Relaxed structures: HfZr2TiO8

Biaxial strain was applied to HfZr2TiO8 in the (110) plane. Positive strain is tensile. Indices refer to the conventional cell of the ordered crystal (I-42m). The atoms and the rest of the lattice relaxed, so that the only stress is the imposed one.

HfZr2TiO8 (I-42m), -1% biaxial strain in the (110) plane, relaxed in PBEsol:
{"group": "Fmm2", "cell": {"a": 7.022, "b": 7.191, "c": 10.261}, "sites": [["Hf", "4a", 0, 0, 0.5008], ["O", "8c", 0, 0.2014, 0.6558], ["O", "8c", 0, 0.2285, 0.9068], ["O", "8d", 0.2143, 0, 0.3461], ["O", "8d", 0.2173, 0, 0.0932], ["Ti", "4a", 0, 0, 0.993], ["Zr", "8b", 0.25, 0.25, 0.2511]]}

HfZr2TiO8 (I-42m), -1% biaxial strain in the (110) plane, relaxed in r2SCAN:
{"group": "Fmm2", "cell": {"a": 7.047, "b": 7.214, "c": 10.328}, "sites": [["Hf", "4a", 0, 0, 0.5008], ["O", "8c", 0, 0.2009, 0.6567], ["O", "8c", 0, 0.2281, 0.908], ["O", "8d", 0.2129, 0, 0.3451], ["O", "8d", 0.2175, 0, 0.0919], ["Ti", "4a", 0, 0, 0.9934], ["Zr", "8b", 0.25, 0.25, 0.2511]]}

HfZr2TiO8 (I-42m), -2% biaxial strain in the (110) plane, relaxed in PBEsol:
{"group": "Fmm2", "cell": {"a": 6.951, "b": 7.276, "c": 10.157}, "sites": [["Hf", "4a", 0, 0, 0.5011], ["O", "8c", 0, 0.1978, 0.6555], ["O", "8c", 0, 0.2323, 0.9063], ["O", "8d", 0.2129, 0, 0.0945], ["O", "8d", 0.2202, 0, 0.3474], ["Ti", "4a", 0, 0, 0.9879], ["Zr", "8b", 0.25, 0.25, 0.2519]]}

HfZr2TiO8 (I-42m), -2% biaxial strain in the (110) plane, relaxed in r2SCAN:
{"group": "Fmm2", "cell": {"a": 6.976, "b": 7.299, "c": 10.224}, "sites": [["Hf", "4a", 0, 0, 0.5012], ["O", "8c", 0, 0.1972, 0.6564], ["O", "8c", 0, 0.2319, 0.9074], ["O", "8d", 0.2131, 0, 0.0931], ["O", "8d", 0.2188, 0, 0.3465], ["Ti", "4a", 0, 0, 0.9882], ["Zr", "8b", 0.25, 0.25, 0.252]]}

HfZr2TiO8 (I-42m), -3% biaxial strain in the (110) plane, relaxed in PBEsol:
{"group": "Fmm2", "cell": {"a": 6.88, "b": 7.354, "c": 10.054}, "sites": [["Hf", "4a", 0, 0, 0.5013], ["O", "8c", 0, 0.1954, 0.6548], ["O", "8c", 0, 0.235, 0.9059], ["O", "8d", 0.2097, 0, 0.0958], ["O", "8d", 0.2248, 0, 0.3483], ["Ti", "4a", 0, 0, 0.984], ["Zr", "8b", 0.25, 0.25, 0.2525]]}

HfZr2TiO8 (I-42m), -3% biaxial strain in the (110) plane, relaxed in r2SCAN:
{"group": "Fmm2", "cell": {"a": 6.905, "b": 7.377, "c": 10.12}, "sites": [["Hf", "4a", 0, 0, 0.5015], ["O", "8c", 0, 0.1948, 0.6558], ["O", "8c", 0, 0.2346, 0.9069], ["O", "8d", 0.2098, 0, 0.0944], ["O", "8d", 0.2234, 0, 0.3474], ["Ti", "4a", 0, 0, 0.9843], ["Zr", "8b", 0.25, 0.25, 0.2527]]}

HfZr2TiO8 (I-42m), -3% biaxial strain in the (110) plane, other dimensions held, relaxed in PBEsol:
{"group": "Fmm2", "cell": {"a": 6.88, "b": 7.093, "c": 10.054}, "sites": [["Hf", "4a", 0, 0, 0.5006], ["O", "8c", 0, 0.2042, 0.6518], ["O", "8c", 0, 0.2312, 0.9035], ["O", "8d", 0.2156, 0, 0.0977], ["O", "8d", 0.2229, 0, 0.3506], ["Ti", "4a", 0, 0, 0.9906], ["Zr", "8b", 0.25, 0.25, 0.2507]]}

HfZr2TiO8 (I-42m), -3% biaxial strain in the (110) plane, other dimensions held, relaxed in r2SCAN:
{"group": "Fmm2", "cell": {"a": 6.905, "b": 7.118, "c": 10.12}, "sites": [["Hf", "4a", 0, 0, 0.5007], ["O", "8c", 0, 0.2028, 0.6531], ["O", "8c", 0, 0.2309, 0.9048], ["O", "8d", 0.2154, 0, 0.0962], ["O", "8d", 0.2211, 0, 0.3494], ["Ti", "4a", 0, 0, 0.9907], ["Zr", "8b", 0.25, 0.25, 0.2508]]}
